Relaxed structures: Cr2WMoN4

The amount of Sn in Cr2WMoN4 was varied, by putting it in place of one Cr atom (site 2 of 4) in cells of 48 and 16 atoms. In each cell the atoms and the lattice relaxed.

Cr2WMoN4 (P3m1), relaxed in PBEsol:
{"group": "P3m1", "cell": {"a": 2.771, "c": 21.528}, "sites": [["Cr", "1a", 0, 0, 0.1294], ["Cr", "1a", 0, 0, 0.3796], ["Cr", "1a", 0, 0, 0.4948], ["Cr", "1a", 0, 0, 0.7458], ["Mo", "1a", 0, 0, 0.0047], ["Mo", "1a", 0, 0, 0.2542], ["N", "1b", "1/3", "2/3", 0.0709], ["N", "1b", "1/3", "2/3", 0.1868], ["N", "1b", "1/3", "2/3", 0.5577], ["N", "1b", "1/3", "2/3", 0.6851], ["N", "1c", "2/3", "1/3", 0.3222], ["N", "1c", "2/3", "1/3", 0.4388], ["N", "1c", "2/3", "1/3", 0.8057], ["N", "1c", "2/3", "1/3", 0.9334], ["W", "1a", 0, 0, 0.621], ["W", "1a", 0, 0, 0.8699]]}

Cr2WMoN4 (P3m1), relaxed in HISS:
{"group": "P3m1", "cell": {"a": 2.778, "c": 21.534}, "sites": [["Cr", "1a", 0, 0, 0.1306], ["Cr", "1a", 0, 0, 0.3771], ["Cr", "1a", 0, 0, 0.4939], ["Cr", "1a", 0, 0, 0.7464], ["Mo", "1a", 0, 0, 0.0071], ["Mo", "1a", 0, 0, 0.2532], ["N", "1b", "1/3", "2/3", 0.0735], ["N", "1b", "1/3", "2/3", 0.1864], ["N", "1b", "1/3", "2/3", 0.5593], ["N", "1b", "1/3", "2/3", 0.6815], ["N", "1c", "2/3", "1/3", 0.3211], ["N", "1c", "2/3", "1/3", 0.4308], ["N", "1c", "2/3", "1/3", 0.8116], ["N", "1c", "2/3", "1/3", 0.9345], ["W", "1a", 0, 0, 0.6204], ["W", "1a", 0, 0, 0.8726]]}

Sn substituting for Cr (site 2 of 4) in Cr2WMoN4 (P3m1), 8.33% Sn, spin-polarized, relaxed in PBEsol (doubtful):
{"group": "P31m", "cell": {"a": 4.843, "c": 21.715}, "sites": [["Cr", "1a", 0, 0, 0.2522], ["Cr", "1a", 0, 0, 0.4987], ["Cr", "1a", 0, 0, 0.8734], ["Cr", "2b", "1/3", "2/3", 0.2526], ["Cr", "2b", "1/3", "2/3", 0.5026], ["Cr", "2b", "1/3", "2/3", 0.6213], ["Cr", "2b", "1/3", "2/3", 0.8733], ["Mo", "1a", 0, 0, 0.7505], ["Mo", "1a", 0, 0, 0.9965], ["Mo", "2b", "1/3", "2/3", 0.7495], ["Mo", "2b", "1/3", "2/3", 0.9967], ["N", "3c", 0, 0.3335, 0.1934], ["N", "3c", 0, 0.3337, 0.0675], ["N", "3c", 0, 0.3469, 0.6852], ["N", "3c", 0, 0.3497, 0.5544], ["N", "3c", 0, 0.6661, 0.4376], ["N", "3c", 0, 0.6662, 0.3125], ["N", "3c", 0, 0.6667, 0.9318], ["N", "3c", 0, 0.667, 0.8175], ["Sn", "1a", 0, 0, 0.6203], ["W", "1a", 0, 0, 0.1296], ["W", "1a", 0, 0, 0.3754], ["W", "2b", "1/3", "2/3", 0.1299], ["W", "2b", "1/3", "2/3", 0.3759]]}

Sn substituting for Cr (site 2 of 4) in Cr2WMoN4 (P3m1), 25% Sn, spin-polarized, relaxed in PBEsol (doubtful):
16
Lattice="2.8422 0 0 -1.4211 2.4614 0 0 0 22.9045" pbc="T T T"
N -0.012 1.747 1.294
Cr -0.012 0.106 2.587
N -0.012 1.747 3.762
Mo -0.012 0.106 5.246
N 1.409 0.927 6.473
Sn 1.409 0.927 8.651
N 1.409 0.927 10.985
Cr -0.012 0.106 11.87
N -0.012 1.747 13.362
W -0.012 0.106 14.666
N -0.012 1.747 16.018
Cr -0.012 0.106 17.319
N 1.409 0.927 18.591
W -0.012 0.106 19.952
N 1.409 0.927 21.29
Mo -0.012 0.106 22.827

Sn substituting for Cr (site 2 of 4) in Cr2WMoN4 (P3m1), 25% Sn, spin-polarized, relaxed in r2SCAN (doubtful):
16
Lattice="2.8832 0 0 -1.4416 2.4969 0 0 0 22.9653" pbc="T T T"
N -0.012 1.772 1.287
Cr -0.012 0.108 2.653
N -0.012 1.772 3.792
Mo -0.012 0.108 5.294
N 1.43 0.94 6.503
Sn 1.43 0.94 8.692
N 1.43 0.94 10.957
Cr -0.012 0.108 11.849
N -0.012 1.772 13.384
W -0.012 0.108 14.67
N -0.012 1.772 16.031
Cr -0.012 0.108 17.35
N 1.43 0.94 18.656
W -0.012 0.108 20.028
N 1.43 0.94 21.341
Mo -0.012 0.108 22.92

Sn substituting for Cr (site 2 of 4) in Cr2WMoN4 (P3m1), 25% Sn, spin-polarized, relaxed in HSE06 (doubtful):
16
Lattice="2.884 0 0 -1.442 2.4976 0 0 0 22.9516" pbc="T T T"
N -0.012 1.773 1.2
Cr -0.012 0.108 2.701
N -0.012 1.773 3.853
Mo -0.012 0.108 5.356
N 1.43 0.94 6.546
Sn 1.43 0.94 8.727
N 1.43 0.94 10.902
Cr -0.012 0.108 11.824
N -0.012 1.773 13.373
W -0.012 0.108 14.65
N -0.012 1.773 15.999
Cr -0.012 0.108 17.331
N 1.43 0.94 18.649
W -0.012 0.108 20.014
N 1.43 0.94 21.307
Mo -0.012 0.108 22.86

Sn substituting for Cr (site 2 of 4) in Cr2WMoN4 (P3m1), 25% Sn, spin-polarized, relaxed in HISS (doubtful):
16
Lattice="2.8745 0 0 -1.4373 2.4894 0 0 0 22.8732" pbc="T T T"
N -0.012 1.767 1.208
Cr -0.012 0.107 2.688
N -0.012 1.767 3.861
Mo -0.012 0.107 5.358
N 1.426 0.937 6.543
Sn 1.426 0.937 8.7
N 1.426 0.937 10.84
Cr -0.012 0.107 11.77
N -0.012 1.767 13.321
W -0.012 0.107 14.592
N -0.012 1.767 15.939
Cr -0.012 0.107 17.271
N 1.426 0.937 18.579
W -0.012 0.107 19.945
N 1.426 0.937 21.23
Mo -0.012 0.107 22.781
